Monoclinic CoVF5 from first principles

The starting structure is that of MnCrF5 (C2/c), with Mn replaced by Co, and Cr replaced by V.

VASP relaxed the atoms and the lattice in PBE+U, with PBE PAW potentials (F, V_pv, Co), a 520 eV cutoff, Gaussian smearing of 0.05 eV, U = 3.25 eV on V d, U = 3.32 eV on Co d and 5×5×3 k-points along the computed cell's own vectors. r2SCAN was run once at that geometry, with no U, from the same starting spins. The spins are collinear and spin–orbit coupling is left out, so no moment has an orbital part. An atom's moment is the part within a sphere round it, so the atoms' moments needn't add up to the cell's. In a test, such moments on V to Ni lay typically 0.2 to 0.4 μB from measured ordered moments. In a test, a search of spin orders like the one below ended with antiparallel spins for three in four known antiferromagnets, and with parallel ones for seven in eight ferromagnets.

Computing times, on virtual CPUs of a shared server
Method | k-points | Work | Runs | Total CPU time
PBE+U (VASP) | 5×5×3 | 1 cell of 14 atoms, relaxed | 11 | 15 h
r2SCAN (VASP) | 5×5×3 | 1 cell of 14 atoms, fixed geometry | 1 | 3.1 h
A total includes any relaxation, mostly from another method's geometry, and further runs for band edges, spin states, other properties or references, whose cells and meshes can differ.

The PBE+U formation energy is against the pure elements, each relaxed by the same method but with no U on V or Co. It includes the fitted corrections of Wang et al. (2021) that the Materials Project uses: −0.462 eV for each F, −1.700 eV for each V and −1.638 eV for each Co. In a test on known compounds, such values lay typically 0.05 eV per atom from measured enthalpies, and over 0.18 in one case of ten. It doesn't show whether the crystal is stable against other compounds.

The crystal is monoclinic, C2/c (No. 15), with a = 8.664 Å, b = 6.272 Å, c = 7.629 Å, β = 116.3°. These and the sites are of the conventional cell, and the computed one has 14 atoms.

Element | Site | Position | Spin moment in PBE+U (μB) | Spin moment in r2SCAN (μB)
F | 8f | 0.2466, 0.0395, 0.1362 | 0.02 | 0.03
F | 4e | 0, 0.1210, 3/4 | 0.00 | 0.00
F | 8f | 0.0270, 0.3000, 0.4540 | 0.04 | 0.04
V | 4a | 0, 0, 0 | −1.88 | −1.85
Co | 4e | 0, 0.5281, 1/4 | 2.81 | 2.78

Net spin moment of the 14-atom cell: PBE+U gives 2.00 μB, r2SCAN gives 2.00 μB
Formation energy: PBE+U gives −2.816 eV/atom
Volume: PBE+U gives 13.27 Å³ per atom

In PBE+U the state given has antiparallel spins that don't cancel, and a gap at the computed k-points. Its spins started with sizes of 3 μB on V and 4 μB on Co. The crystal was first relaxed from a start with parallel spins, and two other patterns of signs were then tried at that geometry. The lower lay 115 meV per atom of Co or V below the first state, so it was relaxed in its turn and is the one given. The first had parallel spins, with a net moment of 10.00 μB for this cell. An order that wasn't tried may lie lower. The relaxation kept the symmetry of the atoms and their starting spins. Any distortions of under 0.02 Å were then averaged out.